Relaxed structures: CoPtPd2Si4

A uniaxial stress strained CoPtPd2Si4 along [001]. Positive strain is tensile. Indices refer to the conventional cell of the ordered crystal (Pm). The atoms and the rest of the lattice relaxed, so that the only stress is the imposed one.

CoPtPd2Si4 (Pm), -0.75% uniaxial strain along [001], relaxed in PBE (Quantum ESPRESSO):
{"group": "Pm", "cell": {"a": 5.515, "b": 3.466, "c": 5.963, "beta": 90.51}, "sites": [["Co", "1a", 0.0049, 0, 0.8043], ["Pd", "1a", 0.5072, 0, 0.6939], ["Pd", "1b", 0.5003, 0.5, 0.3072], ["Pt", "1b", 0.9968, 0.5, 0.1875], ["Si", "1a", 0.1638, 0, 0.4388], ["Si", "1a", 0.6921, 0, 0.0679], ["Si", "1b", 0.2957, 0.5, 0.9054], ["Si", "1b", 0.8391, 0.5, 0.5949]]}

CoPtPd2Si4 (Pm), +0.75% uniaxial strain along [001], relaxed in PBE (Quantum ESPRESSO):
{"group": "Pm", "cell": {"a": 5.51, "b": 3.432, "c": 6.053, "beta": 90.54}, "sites": [["Co", "1a", 0.0047, 0, 0.8033], ["Pd", "1a", 0.5068, 0, 0.6946], ["Pd", "1b", 0.5009, 0.5, 0.3075], ["Pt", "1b", 0.9974, 0.5, 0.1881], ["Si", "1a", 0.1651, 0, 0.4405], ["Si", "1a", 0.6917, 0, 0.0652], ["Si", "1b", 0.2953, 0.5, 0.9083], ["Si", "1b", 0.8381, 0.5, 0.5926]]}

CoPtPd2Si4 (Pm), +1.5% uniaxial strain along [001], relaxed in PBE (Quantum ESPRESSO):
{"group": "Pm", "cell": {"a": 5.508, "b": 3.416, "c": 6.098, "beta": 90.54}, "sites": [["Co", "1a", 0.0045, 0, 0.8027], ["Pd", "1a", 0.5065, 0, 0.6949], ["Pd", "1b", 0.5012, 0.5, 0.3077], ["Pt", "1b", 0.9977, 0.5, 0.1885], ["Si", "1a", 0.1659, 0, 0.4413], ["Si", "1a", 0.6917, 0, 0.0639], ["Si", "1b", 0.2951, 0.5, 0.9096], ["Si", "1b", 0.8376, 0.5, 0.5914]]}

CoPtPd2Si4 (Pm), +1.5% uniaxial strain along [001], other dimensions held, relaxed in PBE (Quantum ESPRESSO):
{"group": "Pm", "cell": {"a": 5.513, "b": 3.449, "c": 6.098, "beta": 90.53}, "sites": [["Co", "1a", 0.0041, 0, 0.8023], ["Pd", "1a", 0.5059, 0, 0.6955], ["Pd", "1b", 0.5019, 0.5, 0.3077], ["Pt", "1b", 0.9982, 0.5, 0.1885], ["Si", "1a", 0.1655, 0, 0.4402], ["Si", "1a", 0.6925, 0, 0.0652], ["Si", "1b", 0.2944, 0.5, 0.9083], ["Si", "1b", 0.8375, 0.5, 0.5924]]}
